Relaxed structures: SiGe

Biaxial strain was applied to SiGe in the (001) plane. Positive strain is tensile. The atoms and the rest of the lattice relaxed, so that the only stress is the imposed one.

SiGe (F-43m), -1.6% biaxial strain in the (001) plane, relaxed in PBEsol (VASP):
{"group": "I-4m2", "cell": {"a": 3.854, "c": 5.605}, "sites": [["Ge", "2c", 0, 0.5, 0.25], ["Si", "2a", 0, 0, 0]]}

SiGe (F-43m), -0.8% biaxial strain in the (001) plane, relaxed in PBEsol (VASP):
{"group": "I-4m2", "cell": {"a": 3.885, "c": 5.572}, "sites": [["Ge", "2c", 0, 0.5, 0.25], ["Si", "2a", 0, 0, 0]]}

SiGe (F-43m), +0.8% biaxial strain in the (001) plane, relaxed in PBEsol (VASP):
{"group": "I-4m2", "cell": {"a": 3.948, "c": 5.505}, "sites": [["Ge", "2d", 0, 0.5, 0.75], ["Si", "2a", 0, 0, 0]]}

SiGe (F-43m), +1.6% biaxial strain in the (001) plane, relaxed in PBEsol (VASP):
{"group": "I-4m2", "cell": {"a": 3.979, "c": 5.471}, "sites": [["Ge", "2c", 0, 0.5, 0.25], ["Si", "2a", 0, 0, 0]]}

SiGe (F-43m), +1.6% biaxial strain in the (001) plane, other dimensions held, relaxed in PBEsol (VASP):
{"group": "I-4m2", "cell": {"a": 3.979, "c": 5.539}, "sites": [["Ge", "2c", 0, 0.5, 0.25], ["Si", "2a", 0, 0, 0]]}
